Ta4Nb2CN2 (P1)

This crystal was built from Ta4Nb2N3 (Cm; itself made from Ta2N by substitution) by replacing 33.3% of the N by C in an ordered pattern.

VASP relaxed the cell in PBEsol, with PBE PAW potentials (C, N, Nb_sv, Ta_pv), a 520 eV cutoff, Gaussian smearing of 0.1 eV. A copy was also relaxed with the machine-learned potential MACE-MPA-0.

Computing times, on virtual CPUs of a shared server
Method | k-points | One run
PBEsol (VASP) | 7×7×7 | 3 min on 6 CPUs
r2SCAN (VASP) | 7×7×7 | 2.4 min on 16 CPUs
MACE-MPA-0 | n/a | under 1 s on 1 CPU
One run is the wall time to compute the 9-atom cell from scratch, at fixed geometry with those k-points, plus any analysis of its bands, orbitals and charges, which differs between methods.

The density of states is a broadened average over interpolated bands, and can be 20% or more from the value at the Fermi level itself. The formation energy's elemental references include diamond-cubic C.

The crystal is triclinic (P1). Its primitive cell in extended XYZ format, in Å:
9
Lattice="2.6418 -4.5925 -0.0005 -5.3 0.0039 -0.0029 -0.0032 -0.003 -4.9108" pbc="T T T"
C -2.649 -1.532 -2.457
N -0.015 -3.059 -2.463
N -2.658 -4.585 -4.912
Nb 0.863 -4.586 -1.213
Nb 0.881 -1.546 -1.212
Ta -1.76 -3.054 -1.211
Ta -0.884 -4.591 -3.697
Ta -0.892 -1.545 -3.711
Ta 1.748 -3.057 -3.693

At 0 K, MACE-MPA-0 finds no imaginary vibration in a supercell of 72 atoms. Its PBEsol energy of mixing from Ta4Nb2N3 and Ta4Nb2C3 in the Cm structure is −28 meV/atom.

Method | Formation energy (eV/atom) | Volume per atom (Å³) | Bulk modulus (GPa) | Density of states within 0.4 eV of E_F (states/eV per atom)
PBEsol | −0.949 | 13.28 | n/a | 0.32
MACE-MPA-0 | −0.773 | 13.80 | 279 | n/a

It has no band gap in PBEsol, and the states at the Fermi level are mainly Ta d and Nb d.